Relaxed structures: ZrTiSiGe

In ZrTiSiGe, every Zr atom was replaced by Hf or Ta. Each began in the structure of ZrTiSiGe, and the atoms and the lattice relaxed within its symmetry.

ZrTiSiGe (Pm), relaxed in LAK (VASP):
{"group": "Pm", "cell": {"a": 5.273, "b": 3.789, "c": 6.921, "beta": 90.8}, "sites": [["Ge", "1a", 0.5435, 0, 0.2866], ["Ge", "1b", 0.0604, 0.5, 0.6967], ["Si", "1a", 0.342, 0, 0.8048], ["Si", "1b", 0.857, 0.5, 0.2133], ["Ti", "1a", 0.0703, 0, 0.421], ["Ti", "1b", 0.3231, 0.5, 0.0705], ["Zr", "1a", 0.8287, 0, 0.9318], ["Zr", "1b", 0.569, 0.5, 0.5754]]}

HfTiSiGe (Pm), relaxed in PBEsol (VASP):
{"group": "Pm", "cell": {"a": 5.152, "b": 3.734, "c": 6.74, "beta": 90.68}, "sites": [["Ge", "1a", 0.5414, 0, 0.2884], ["Ge", "1b", 0.0565, 0.5, 0.6972], ["Hf", "1a", 0.8293, 0, 0.9302], ["Hf", "1b", 0.568, 0.5, 0.5757], ["Si", "1a", 0.3447, 0, 0.8035], ["Si", "1b", 0.8587, 0.5, 0.2117], ["Ti", "1a", 0.0682, 0, 0.4237], ["Ti", "1b", 0.3272, 0.5, 0.0696]]}

TaTiSiGe (Pm), relaxed in PBEsol (VASP):
{"group": "Pm", "cell": {"a": 5.042, "b": 3.727, "c": 6.519, "beta": 90.38}, "sites": [["Ge", "1a", 0.5421, 0, 0.7071], ["Ge", "1b", 0.0581, 0.5, 0.3024], ["Si", "1a", 0.3463, 0, 0.1972], ["Si", "1b", 0.8538, 0.5, 0.7938], ["Ta", "1a", 0.8288, 0, 0.0717], ["Ta", "1b", 0.5714, 0.5, 0.421], ["Ti", "1a", 0.0637, 0, 0.5769], ["Ti", "1b", 0.3298, 0.5, 0.9299]]}

TaTiSiGe (Pm), relaxed in LAK (VASP):
{"group": "Pm", "cell": {"a": 5.093, "b": 3.781, "c": 6.606, "beta": 90.39}, "sites": [["Ge", "1a", 0.5452, 0, 0.707], ["Ge", "1b", 0.0597, 0.5, 0.302], ["Si", "1a", 0.3445, 0, 0.1975], ["Si", "1b", 0.8508, 0.5, 0.7939], ["Ta", "1a", 0.8283, 0, 0.071], ["Ta", "1b", 0.5715, 0.5, 0.4207], ["Ti", "1a", 0.0654, 0, 0.5782], ["Ti", "1b", 0.3286, 0.5, 0.9299]]}

TaTiSiGe (Pm), held on the lattice of ZrTiSiGe, relaxed in PBEsol (VASP):
{"group": "Pm", "cell": {"a": 5.193, "b": 3.743, "c": 6.802, "beta": 90.92}, "sites": [["Ge", "1a", 0.5444, 0, 0.2955], ["Ge", "1b", 0.0519, 0.5, 0.6972], ["Si", "1a", 0.3499, 0, 0.8032], ["Si", "1b", 0.8563, 0.5, 0.2032], ["Ta", "1a", 0.8294, 0, 0.9305], ["Ta", "1b", 0.5658, 0.5, 0.5806], ["Ti", "1a", 0.0682, 0, 0.4219], ["Ti", "1b", 0.328, 0.5, 0.0679]]}
